Relaxed structures: InGaS2

A second layer was laid on a sheet of InGaS2, in different stackings. The atoms and the in-plane lattice relaxed, and the threefold axis kept the layers from sliding.

A sheet of InGaS2, two layers, parallel, S over In, relaxed in PBE+D3(BJ) (GPAW):
8
Lattice="3.7269 0 0 -1.8634 3.2276 0 0 0 25.9002" pbc="T T F"
S 0 2.152 6.522
Ga 0 0 7.575
In 0 0 10.196
S 0 2.152 11.464
S 0 0 14.427
Ga 1.863 1.076 15.475
In 1.863 1.076 18.096
S 0 0 19.369

A sheet of InGaS2, two layers, turned 180°, S over In, relaxed in PBE+D3(BJ) (GPAW):
8
Lattice="3.7263 0 0 -1.8632 3.2271 0 0 0 25.9002" pbc="T T F"
S 0 2.151 6.496
Ga 0 0 7.549
In 0 0 10.171
S 0 2.151 11.44
S 0 0 14.452
Ga 0 2.151 15.5
In 0 2.151 18.121
S 0 0 19.394

A sheet of InGaS2, two layers, turned 180°, S over a hollow, relaxed in PBE+D3(BJ) (GPAW):
8
Lattice="3.7279 0 0 -1.8639 3.2285 0 0 0 25.9002" pbc="T T F"
S 0 2.152 6.533
Ga 0 0 7.585
In 0 0 10.207
S 0 2.152 11.474
S 1.864 1.076 14.417
Ga 0 0 15.465
In 0 0 18.086
S 1.864 1.076 19.358
